Relaxed structures: W3S4Se2

The amount of Cl in W3S4Se2 was varied, by putting it in place of one S atom (site 1 of 4) in cells of 45, 27 and 18 atoms. In each cell the atoms and the lattice relaxed.

Cl substituting for S (site 1 of 4) in W3S4Se2 (Cm), 5% Cl, relaxed in PBE+D3(BJ):
45
Lattice="-5.0942 0 8.1666 6.2497 -7.9807 0.0391 6.2497 7.9807 0.0391" pbc="T T T"
W 6.287 -1.58 0.048
W 0.041 0.001 0.018
W 6.287 4.772 0.048
W 6.291 -4.789 0.057
W 6.289 1.596 0.081
S 7.969 -3.183 0.727
S 1.719 -1.605 0.688
S 7.98 0.001 0.738
S 1.725 1.596 0.7
S 7.98 3.192 0.738
S 4.864 -6.385 1.167
S 4.864 -3.186 1.159
S 4.856 0.011 1.169
S 4.856 3.181 1.169
S 4.864 6.378 1.159
W 0.412 -1.598 2.714
W 0.411 1.596 2.727
W 6.662 -3.19 2.753
W 6.664 0.002 2.756
W 6.664 3.19 2.756
S 2.069 -3.194 3.426
S 2.07 -0.006 3.418
S 2.07 3.198 3.418
S 8.318 -1.595 3.465
S 8.322 1.596 3.469
Se 5.055 -4.782 3.903
Se 5.063 -1.595 3.903
Se -1.194 -0.006 3.864
Se 5.067 1.596 3.902
Se 5.063 4.787 3.903
W 0.773 -0.023 5.448
W 0.773 3.215 5.448
W 0.786 -3.194 5.465
W 7.035 -1.595 5.505
W 7.038 1.596 5.505
S -3.8 0.001 6.125
Cl 2.515 1.596 6.148
S 2.45 -4.789 6.164
S 2.447 -1.6 6.157
S 2.447 4.792 6.157
Se -0.798 -1.596 6.639
Se -0.768 1.596 6.64
Se 5.452 -3.193 6.678
Se 5.464 -0.001 6.687
Se 5.464 3.194 6.687

Cl substituting for S (site 1 of 4) in W3S4Se2 (Cm), 8.33% Cl, relaxed in PBE+D3(BJ):
27
Lattice="6.2652 4.7834 0.0349 -6.2652 4.7834 -0.0349 1.153 4.7834 8.194" pbc="T T T"
W 0.037 3.206 0.006
W -6.228 4.766 -0.029
W 0.04 6.378 0.043
S 1.733 4.781 0.696
S -4.553 6.378 0.657
S 1.733 7.975 0.696
S -1.398 4.793 1.128
S -1.398 7.963 1.128
S 4.884 6.378 1.155
W 0.414 4.781 2.711
W -5.855 6.378 2.696
W 0.414 7.975 2.711
S 2.07 6.378 3.422
S -4.193 7.976 3.382
S 2.072 9.563 3.417
Se -1.189 6.378 3.857
Se 5.063 7.98 3.896
Se -1.202 9.56 3.861
W 0.769 3.216 5.443
W 0.769 9.54 5.443
W 0.787 6.378 5.463
S 2.454 7.969 6.148
S -3.811 9.57 6.113
Cl 2.524 11.161 6.139
Se -0.805 7.974 6.631
Se -0.775 11.161 6.632
Se 5.461 9.565 6.666

Cl substituting for S (site 1 of 4) in W3S4Se2 (Cm), 12.5% Cl, relaxed in PBE+D3(BJ):
18
Lattice="0.0052 -6.3677 -0.0016 6.2954 -1.5972 0.0367 1.1598 1.593 8.1863" pbc="T T T"
W 0.042 -6.365 0.031
W 0.035 -3.184 0.003
S 1.728 -4.767 0.698
S 1.727 -1.596 0.688
S 4.905 -6.382 1.166
S 4.901 -3.183 1.163
W 0.418 -4.777 2.724
W 0.417 -1.588 2.711
S 2.08 -3.18 3.412
S 2.08 0 3.413
Se 5.098 -4.776 3.896
Se 5.09 -1.605 3.899
W 0.779 -3.168 5.439
W 0.773 -0.014 5.436
Cl 2.562 -4.778 6.13
S 2.459 -1.589 6.137
Se 5.49 -3.189 6.656
Se 5.515 -0.008 6.668
